Relaxed structures: MgSiO3

Films of MgSiO3 with (001) faces were cut to different thicknesses. Each has the bulk's composition, and bare surfaces. Indices refer to the conventional cell of the ordered crystal (C2/m). The in-plane lattice was held at the bulk's, and all atoms relaxed.

The (001) surface of MgSiO3 (C2/m), 5.5 Å film, relaxed in PBEsol (VASP):
10
Lattice="2.9023 0 0 -1.4512 6.2627 0 0 0 17.5816" pbc="T T F"
O 0 1.851 6.621
O 0 5.776 6.891
Si 0 0.41 7.284
Mg 0 3.559 7.463
O 1.451 3.79 8.664
O 0 0.46 8.918
Mg 1.451 0.69 10.119
Si 1.451 3.839 10.298
O 0 4.736 10.69
O 1.451 2.398 10.96

The (001) surface of MgSiO3 (C2/m), 11.0 Å film, relaxed in PBEsol (VASP):
20
Lattice="2.9023 0 0 -1.4512 6.2627 0 0 0 23.0977" pbc="T T F"
O 0 1.695 6.562
O 0 5.689 7.102
Mg 0 3.433 7.303
Si 0 0.371 7.441
O 1.451 3.499 8.513
O 0 0.608 9.058
Si 1.451 3.94 10.049
O 0 4.783 10.262
Mg 1.451 0.706 10.412
O 1.451 2.727 11.138
O 0 0.516 11.959
Mg 0 2.537 12.686
O 0 4.722 12.836
Si 1.451 5.565 13.049
O 1.451 2.635 14.04
O 1.451 6.007 14.585
Si 1.451 2.872 15.657
Mg 0 6.072 15.794
O 0 3.816 15.996
O 1.451 1.548 16.535

The (001) surface of MgSiO3 (C2/m), 16.5 Å film, relaxed in PBEsol (VASP):
30
Lattice="2.9023 0 0 -1.4512 6.2627 0 0 0 28.6139" pbc="T T F"
O 0 1.717 6.582
O 0 5.709 7.093
Mg 0 3.465 7.296
Si 0 0.384 7.448
O 1.451 3.549 8.503
O 0 0.592 9.068
Si 1.451 3.95 10.048
O 0 4.776 10.301
Mg 1.451 0.668 10.431
O 1.451 2.708 11.1
O 0 0.495 11.974
Mg 0 2.508 12.589
O 0 4.747 12.934
Si 1.451 5.623 13.155
O 1.451 2.413 13.925
O 1.451 6.086 14.688
Si 1.451 2.876 15.459
O 0 3.752 15.68
Mg 0 5.99 16.025
O 1.451 1.741 16.64
O 1.451 5.791 17.513
Mg 0 1.569 18.183
O 0 3.723 18.313
Si 1.451 4.548 18.566
O 1.451 1.644 19.546
O 1.451 4.95 20.111
Si 1.451 1.852 21.166
Mg 0 5.034 21.318
O 0 2.79 21.521
O 1.451 0.519 22.032

The (001) surface of MgSiO3 (C2/m), 22.1 Å film, relaxed in PBEsol (VASP):
40
Lattice="2.9023 0 0 -1.4512 6.2627 0 0 0 34.1301" pbc="T T F"
O 0 1.717 6.581
O 0 5.71 7.093
Mg 0 3.466 7.294
Si 0 0.385 7.448
O 1.451 3.553 8.499
O 0 0.594 9.068
Si 1.451 3.954 10.044
O 0 4.779 10.298
Mg 1.451 0.67 10.433
O 1.451 2.71 11.094
O 0 0.5 11.978
Mg 0 2.517 12.583
O 0 4.75 12.93
Si 1.451 5.624 13.158
O 1.451 2.435 13.917
O 1.451 6.072 14.695
Si 1.451 2.879 15.454
O 0 3.744 15.704
Mg 0 5.944 16.039
O 1.451 1.724 16.61
O 1.451 5.769 17.52
Mg 0 1.549 18.091
O 0 3.748 18.426
Si 1.451 4.613 18.676
O 1.451 1.421 19.435
O 1.451 5.057 20.213
Si 1.451 1.868 20.972
O 0 2.742 21.2
Mg 0 4.976 21.548
O 1.451 0.73 22.152
O 1.451 4.782 23.036
Mg 0 0.56 23.697
O 0 2.713 23.832
Si 1.451 3.538 24.086
O 1.451 0.636 25.062
O 1.451 3.939 25.631
Si 1.451 0.845 26.682
Mg 0 4.026 26.836
O 0 1.782 27.037
O 0 5.775 27.549
